Relaxed structures: GeSe

In a sheet of GeSe, every Ge atom was replaced by Cd or Sn. Each began in the structure of GeSe, and the atoms and the in-plane lattice relaxed within its symmetry.

A sheet of GeSe, relaxed in LDA (VASP):
4
Lattice="4.0268 0 0 0 3.912 0 0 0 15.7881" pbc="T T F"
Se 2.131 2.934 6.58
Ge 0.35 0.978 6.726
Ge 2.364 2.934 9.062
Se 0.117 0.978 9.209

A sheet of CdSe, unstable to distortion according to a learned potential, relaxed in LDA (VASP):
4
Lattice="3.8387 0 0 0 3.8358 0 0 0 15.8032" pbc="T T F"
Se 2.142 2.877 6.298
Cd 0.223 0.959 6.791
Cd 2.142 2.877 9.013
Se 0.223 0.959 9.505

A sheet of SnSe, relaxed in LDA (VASP):
4
Lattice="4.1923 0 0 0 4.2012 0 0 0 15.7641" pbc="T T F"
Sn 0.252 1.05 6.532
Se 2.331 3.151 6.558
Se 0.234 1.05 9.206
Sn 2.348 3.151 9.232

A sheet of SnSe, held on the lattice of GeSe, relaxed in LDA (VASP):
4
Lattice="4.0255 0 0 0 3.9114 0 0 0 15.7881" pbc="T T F"
Sn 0.234 0.978 6.195
Se 2.246 2.934 6.88
Se 0.234 0.978 8.908
Sn 2.246 2.934 9.593
